Relaxed structures: BAl3Sb4

Hydrostatic pressure was applied to BAl3Sb4. The atoms and the lattice relaxed at each pressure.

BAl3Sb4 (Pmm2), unstable to distortion according to a learned potential, relaxed in PBEsol (VASP):
{"group": "Pmm2", "cell": {"a": 3.953, "b": 5.358, "c": 9.589}, "sites": [["Al", "1b", 0, 0.5, 0.3263], ["Al", "1c", 0.5, 0, 0.2162], ["Al", "1d", 0.5, 0.5, 0.8505], ["B", "1a", 0, 0, 0.6417], ["Sb", "1a", 0, 0, 0.4072], ["Sb", "1b", 0, 0.5, 0.6557], ["Sb", "1c", 0.5, 0, 0.773], ["Sb", "1d", 0.5, 0.5, 0.1295]]}

BAl3Sb4 (Pmm2), unstable to distortion according to a learned potential, relaxed in optB88-vdW (SIESTA):
{"group": "Pmm2", "cell": {"a": 4.119, "b": 5.521, "c": 9.632}, "sites": [["Al", "1b", 0, 0.5, 0.3233], ["Al", "1c", 0.5, 0, 0.2147], ["Al", "1d", 0.5, 0.5, 0.8493], ["B", "1a", 0, 0, 0.6418], ["Sb", "1a", 0, 0, 0.4035], ["Sb", "1b", 0, 0.5, 0.6633], ["Sb", "1c", 0.5, 0, 0.774], ["Sb", "1d", 0.5, 0.5, 0.13]]}

BAl3Sb4 (Pmm2), at 1.5 GPa, relaxed in PBEsol (VASP):
{"group": "Pmm2", "cell": {"a": 3.821, "b": 5.332, "c": 9.539}, "sites": [["Al", "1b", 0, 0.5, 0.3326], ["Al", "1c", 0.5, 0, 0.2076], ["Al", "1d", 0.5, 0.5, 0.8523], ["B", "1a", 0, 0, 0.6433], ["Sb", "1a", 0, 0, 0.4074], ["Sb", "1b", 0, 0.5, 0.6484], ["Sb", "1c", 0.5, 0, 0.7789], ["Sb", "1d", 0.5, 0.5, 0.1296]]}

BAl3Sb4 (Pmm2), at 1.5 GPa, relaxed in optB88-vdW (SIESTA):
{"group": "Pmm2", "cell": {"a": 4.02, "b": 5.484, "c": 9.535}, "sites": [["Al", "1b", 0, 0.5, 0.3286], ["Al", "1c", 0.5, 0, 0.2087], ["Al", "1d", 0.5, 0.5, 0.8493], ["B", "1a", 0, 0, 0.6437], ["Sb", "1a", 0, 0, 0.4037], ["Sb", "1b", 0, 0.5, 0.6572], ["Sb", "1c", 0.5, 0, 0.7788], ["Sb", "1d", 0.5, 0.5, 0.13]]}

BAl3Sb4 (Pmm2), at 3 GPa, relaxed in PBEsol (VASP):
{"group": "Pmm2", "cell": {"a": 3.682, "b": 5.319, "c": 9.504}, "sites": [["Al", "1b", 0, 0.5, 0.3395], ["Al", "1c", 0.5, 0, 0.1941], ["Al", "1d", 0.5, 0.5, 0.8549], ["B", "1a", 0, 0, 0.6452], ["Sb", "1a", 0, 0, 0.4067], ["Sb", "1b", 0, 0.5, 0.6427], ["Sb", "1c", 0.5, 0, 0.7861], ["Sb", "1d", 0.5, 0.5, 0.1308]]}

BAl3Sb4 (Pmm2), at 3 GPa, relaxed in optB88-vdW (SIESTA):
{"group": "Pmm2", "cell": {"a": 3.918, "b": 5.449, "c": 9.476}, "sites": [["Al", "1b", 0, 0.5, 0.3332], ["Al", "1c", 0.5, 0, 0.2016], ["Al", "1d", 0.5, 0.5, 0.8505], ["B", "1a", 0, 0, 0.6452], ["Sb", "1a", 0, 0, 0.4036], ["Sb", "1b", 0, 0.5, 0.6518], ["Sb", "1c", 0.5, 0, 0.7837], ["Sb", "1d", 0.5, 0.5, 0.1304]]}

BAl3Sb4 (Pmm2), at 4.5 GPa, relaxed in PBEsol (VASP):
{"group": "Pmm2", "cell": {"a": 3.457, "b": 5.344, "c": 9.522}, "sites": [["Al", "1b", 0, 0.5, 0.3505], ["Al", "1c", 0.5, 0, 0.1653], ["Al", "1d", 0.5, 0.5, 0.8594], ["B", "1a", 0, 0, 0.648], ["Sb", "1a", 0, 0, 0.407], ["Sb", "1b", 0, 0.5, 0.6376], ["Sb", "1c", 0.5, 0, 0.7996], ["Sb", "1d", 0.5, 0.5, 0.1326]]}

BAl3Sb4 (Pmm2), at 4.5 GPa, relaxed in optB88-vdW (SIESTA):
{"group": "Pmm2", "cell": {"a": 3.582, "b": 5.48, "c": 9.6}, "sites": [["Al", "1b", 0, 0.5, 0.349], ["Al", "1c", 0.5, 0, 0.1651], ["Al", "1d", 0.5, 0.5, 0.8576], ["B", "1a", 0, 0, 0.6497], ["Sb", "1a", 0, 0, 0.4057], ["Sb", "1b", 0, 0.5, 0.6397], ["Sb", "1c", 0.5, 0, 0.7997], ["Sb", "1d", 0.5, 0.5, 0.1334]]}
